Relaxed structures: GaAlAsSb

In GaAlAsSb, one Al atom in 7 was replaced by Ge or Pb. All runs used one cell of 28 atoms, in which the atoms and the lattice relaxed.

GaAlAsSb (R3m), relaxed in r2SCAN (VASP):
{"group": "R3m", "cell": {"a": 4.177, "c": 20.535}, "sites": [["Al", "3a", 0, 0, 0.5054], ["As", "3a", 0, 0, 0.8747], ["Ga", "3a", 0, 0, 0.9947], ["Sb", "3a", 0, 0, 0.3752]]}

Ge substituting for Al in GaAlAsSb (R3m), 1 in 7, relaxed in r2SCAN (VASP):
{"group": "R3", "cell": {"a": 11.117, "c": 20.478}, "sites": [["Al", "9b", 0.0447, 0.8094, 0.0185], ["Al", "9b", 0.1424, 0.4318, 0.3514], ["As", "3a", 0, 0, 0.9825], ["As", "9b", 0.0445, 0.8079, 0.649], ["As", "9b", 0.1355, 0.4184, 0.9827], ["Ga", "3a", 0, 0, 0.8624], ["Ga", "9b", 0.0476, 0.808, 0.5284], ["Ga", "9b", 0.1422, 0.4274, 0.8627], ["Ge", "3a", 0, 0, 0.3503], ["Sb", "3a", 0, 0, 0.4829], ["Sb", "9b", 0.0475, 0.8105, 0.1493], ["Sb", "9b", 0.1432, 0.4291, 0.4819]]}

Ge substituting for Al in GaAlAsSb (R3m), 1 in 7, relaxed in PBE (GPAW):
{"group": "R3", "cell": {"a": 11.238, "c": 20.731}, "sites": [["Al", "9b", 0.0449, 0.8095, 0.0188], ["Al", "9b", 0.1425, 0.4317, 0.3517], ["As", "3a", 0, 0, 0.9827], ["As", "9b", 0.0447, 0.808, 0.6494], ["As", "9b", 0.1362, 0.4193, 0.9829], ["Ga", "3a", 0, 0, 0.862], ["Ga", "9b", 0.0477, 0.808, 0.5283], ["Ga", "9b", 0.1423, 0.4275, 0.8622], ["Ge", "3a", 0, 0, 0.3511], ["Sb", "3a", 0, 0, 0.483], ["Sb", "9b", 0.0477, 0.8104, 0.1488], ["Sb", "9b", 0.1432, 0.4291, 0.4815]]}

Pb substituting for Al in GaAlAsSb (R3m), 1 in 7, relaxed in r2SCAN (VASP):
{"group": "R3", "cell": {"a": 11.189, "c": 20.615}, "sites": [["Al", "9b", 0.0427, 0.8112, 0.591], ["Al", "9b", 0.1424, 0.4358, 0.922], ["As", "3a", 0, 0, 0.5538], ["As", "9b", 0.0416, 0.8042, 0.2214], ["As", "9b", 0.1207, 0.3991, 0.5511], ["Ga", "3a", 0, 0, 0.4334], ["Ga", "9b", 0.0479, 0.8062, 0.1016], ["Ga", "9b", 0.1397, 0.4232, 0.4326], ["Pb", "3a", 0, 0, 0.9204], ["Sb", "3a", 0, 0, 0.0627], ["Sb", "9b", 0.0484, 0.8114, 0.7216], ["Sb", "9b", 0.1456, 0.4292, 0.0519]]}

Pb substituting for Al in GaAlAsSb (R3m), 1 in 7, relaxed in PBE (GPAW):
{"group": "R3", "cell": {"a": 11.309, "c": 20.86}, "sites": [["Al", "9b", 0.0428, 0.8113, 0.5912], ["Al", "9b", 0.1424, 0.4356, 0.9223], ["As", "3a", 0, 0, 0.5538], ["As", "9b", 0.0419, 0.8044, 0.2218], ["As", "9b", 0.1219, 0.4006, 0.5514], ["Ga", "3a", 0, 0, 0.4329], ["Ga", "9b", 0.048, 0.806, 0.1014], ["Ga", "9b", 0.14, 0.4234, 0.4321], ["Pb", "3a", 0, 0, 0.9215], ["Sb", "3a", 0, 0, 0.063], ["Sb", "9b", 0.0486, 0.8114, 0.7211], ["Sb", "9b", 0.1455, 0.4292, 0.0516]]}
